Relaxed structures: VSnS4

One point defect at a time was put into VSnS4: V vacancy; Sn-on-V antisite; Sn vacancy. The perfect cell has 36 atoms. Its lattice was held, and the atoms relaxed.

A neutral V vacancy in VSnS4 (Imma), 36-atom cell, spin-polarized, relaxed in r2SCAN:
{"group": "C2/m", "cell": {"a": 22.534, "b": 7.458, "c": 10.272, "beta": 117.12}, "sites": [["S", "4i", 0.0002, 0.5, 0.7635], ["S", "4i", 0.006, 0, 0.237], ["S", "4i", 0.1615, 0, 0.4311], ["S", "4i", 0.1654, 0.5, 0.4002], ["S", "4i", 0.1696, 0.5, 0.9351], ["S", "4i", 0.1721, 0, 0.9125], ["S", "8j", 0.0843, 0.2787, 0.092], ["S", "8j", 0.0907, 0.2311, 0.5978], ["S", "8j", 0.2474, 0.272, 0.2469], ["Sn", "4f", 0.25, 0.25, 0.5], ["Sn", "8j", 0.0797, 0.2309, 0.8373], ["V", "2b", 0, 0.5, 0], ["V", "4i", 0.1555, 0, 0.6482], ["V", "4i", 0.173, 0.5, 0.1521]]}

A neutral V vacancy in VSnS4 (Imma), 36-atom cell, spin-polarized, relaxed in PBEsol:
{"group": "C2/m", "cell": {"a": 21.93, "b": 7.534, "c": 10.228, "beta": 117.8}, "sites": [["S", "4i", 0.0071, 0.5, 0.7773], ["S", "4i", 0.0107, 0, 0.7841], ["S", "4i", 0.1594, 0.5, 0.9285], ["S", "4i", 0.161, 0, 0.8838], ["S", "4i", 0.1656, 0.5, 0.3923], ["S", "4i", 0.1756, 0, 0.4391], ["S", "8j", 0.081, 0.2755, 0.078], ["S", "8j", 0.0915, 0.2313, 0.5959], ["S", "8j", 0.2448, 0.2731, 0.247], ["Sn", "4e", 0.25, 0.25, 0], ["Sn", "8j", 0.077, 0.2368, 0.3394], ["V", "2b", 0, 0.5, 0], ["V", "4i", 0.1634, 0, 0.6512], ["V", "4i", 0.1652, 0.5, 0.1682]]}

A neutral Sn-on-V antisite in VSnS4 (Imma), 36-atom cell, spin-polarized, relaxed in r2SCAN:
{"group": "C2/m", "cell": {"a": 22.534, "b": 7.458, "c": 10.272, "beta": 117.12}, "sites": [["S", "4i", 0.003, 0, 0.2499], ["S", "4i", 0.0051, 0.5, 0.2429], ["S", "4i", 0.1633, 0.5, 0.3982], ["S", "4i", 0.1651, 0, 0.4411], ["S", "4i", 0.1681, 0.5, 0.9349], ["S", "4i", 0.1732, 0, 0.9157], ["S", "8j", 0.0825, 0.2678, 0.0834], ["S", "8j", 0.0914, 0.2316, 0.5948], ["S", "8j", 0.2465, 0.2666, 0.2431], ["Sn", "2c", 0, 0, 0.5], ["Sn", "4f", 0.25, 0.25, 0.5], ["Sn", "8j", 0.082, 0.2534, 0.8298], ["V", "2b", 0, 0.5, 0], ["V", "4i", 0.1604, 0.5, 0.1617], ["V", "4i", 0.1821, 0, 0.7031]]}

A neutral Sn-on-V antisite in VSnS4 (Imma), 36-atom cell, spin-polarized, relaxed in PBEsol:
{"group": "C2/m", "cell": {"a": 21.93, "b": 7.534, "c": 10.228, "beta": 117.8}, "sites": [["S", "4i", 0.0042, 0.5, 0.7737], ["S", "4i", 0.0059, 0, 0.7613], ["S", "4i", 0.1555, 0.5, 0.9224], ["S", "4i", 0.1609, 0, 0.8719], ["S", "4i", 0.1696, 0.5, 0.3953], ["S", "4i", 0.1772, 0, 0.4381], ["S", "8j", 0.0815, 0.2694, 0.0789], ["S", "8j", 0.0935, 0.231, 0.591], ["S", "8j", 0.2423, 0.2656, 0.2473], ["Sn", "2c", 0, 0, 0.5], ["Sn", "4e", 0.25, 0.25, 0], ["Sn", "8j", 0.0847, 0.2479, 0.3384], ["V", "2b", 0, 0.5, 0], ["V", "4i", 0.1585, 0.5, 0.1424], ["V", "4i", 0.1871, 0, 0.6772]]}

A neutral Sn vacancy in VSnS4 (Imma), 36-atom cell, spin-polarized, relaxed in r2SCAN:
{"group": "C2/m", "cell": {"a": 12.694, "b": 20.057, "c": 7.458, "beta": 125.98}, "sites": [["S", "4i", 0.2401, 0.5, 0.2678], ["S", "4i", 0.2475, 0.5, 0.7173], ["S", "8j", 0.0132, 0.2467, 0.2618], ["S", "8j", 0.0183, 0.0857, 0.2721], ["S", "8j", 0.0194, 0.4201, 0.2704], ["S", "8j", 0.249, 0.1659, 0.7296], ["S", "8j", 0.2491, 0.1663, 0.2762], ["Sn", "2a", 0, 0, 0], ["Sn", "4g", 0, 0.3354, 0], ["Sn", "4h", 0, 0.3342, 0.5], ["V", "4f", 0.25, 0.25, 0.5], ["V", "8j", 0.2292, 0.0808, 0.4937]]}

A neutral Sn vacancy in VSnS4 (Imma), 36-atom cell, spin-polarized, relaxed in PBEsol:
{"group": "C2/m", "cell": {"a": 12.703, "b": 19.399, "c": 7.534, "beta": 126.38}, "sites": [["S", "4i", 0.2332, 0, 0.2554], ["S", "4i", 0.2446, 0, 0.7105], ["S", "8j", 0.0189, 0.2566, 0.2699], ["S", "8j", 0.0211, 0.0775, 0.2708], ["S", "8j", 0.0237, 0.414, 0.2878], ["S", "8j", 0.2474, 0.3346, 0.2771], ["S", "8j", 0.2489, 0.3323, 0.7311], ["Sn", "2b", 0, 0.5, 0], ["Sn", "4g", 0, 0.1656, 0], ["Sn", "4h", 0, 0.1653, 0.5], ["V", "4f", 0.25, 0.25, 0.5], ["V", "8j", 0.2338, 0.4198, 0.5005]]}
